Relaxed structures: Li2AgIn

Films of Li2AgIn with (110) faces were cut to different thicknesses. Each has the bulk's composition, and bare surfaces. The in-plane lattice was held at the bulk's, and all atoms relaxed.

The (110) surface of Li2AgIn (F-43m), 4.6 Å film, relaxed in PBEsol (GPAW):
8
Lattice="6.4836 0 0 0 4.5846 0 0 0 15.2923" pbc="T T F"
Li 0.213 2.292 6.215
In 3.08 2.292 6.449
Li 4.663 0 6.467
Ag 1.769 0 6.975
Ag 5.011 2.292 8.317
In 6.322 0 8.843
Li 1.421 2.292 8.825
Li 3.455 0 9.077

The (110) surface of Li2AgIn (F-43m), 6.9 Å film, relaxed in PBEsol (GPAW):
12
Lattice="6.4836 0 0 0 4.5846 0 0 0 17.5846" pbc="T T F"
Li 4.805 0 6.299
In 3.216 2.292 6.49
Li 0.057 2.292 6.586
Ag 1.708 0 6.74
Li 3.362 0 8.792
In 6.335 0 8.792
Li 1.568 2.292 8.792
Ag 4.823 2.292 8.792
Ag 1.708 0 10.844
Li 0.057 2.292 10.999
In 3.216 2.292 11.095
Li 4.805 0 11.286

The (110) surface of Li2AgIn (F-43m), 9.2 Å film, relaxed in PBEsol (GPAW):
16
Lattice="6.4836 0 0 0 4.5846 0 0 0 19.8769" pbc="T T F"
In 3.175 2.292 6.312
Li 0.097 2.292 6.473
Li 4.724 0 6.598
Ag 1.781 0 6.754
Ag 4.804 2.292 8.632
Li 1.653 2.292 8.697
In 6.451 0 8.846
Li 3.249 0 9.018
Li 0.007 2.292 10.859
In 3.21 2.292 11.031
Ag 1.562 0 11.245
Li 4.894 0 11.18
Ag 5.023 2.292 13.123
Li 1.482 2.292 13.279
Li 3.339 0 13.404
In 6.417 0 13.565

The (110) surface of Li2AgIn (F-43m), 11.5 Å film, relaxed in PBEsol (GPAW):
20
Lattice="6.4836 0 0 0 4.5846 0 0 0 22.1692" pbc="T T F"
Li 4.765 0 6.464
Li 0.104 2.292 6.539
In 3.201 2.292 6.476
Ag 1.759 0 6.712
In 6.427 0 8.741
Ag 4.845 2.292 8.762
Li 3.269 0 8.933
Li 1.589 2.292 8.856
Ag 1.533 0 11.085
Li 4.938 0 11.085
In 3.245 2.292 11.085
Li 6.442 2.292 11.085
Li 3.269 0 13.236
Li 1.589 2.292 13.313
In 6.427 0 13.428
Ag 4.845 2.292 13.407
Ag 1.759 0 15.457
Li 0.104 2.292 15.63
Li 4.765 0 15.705
In 3.201 2.292 15.693
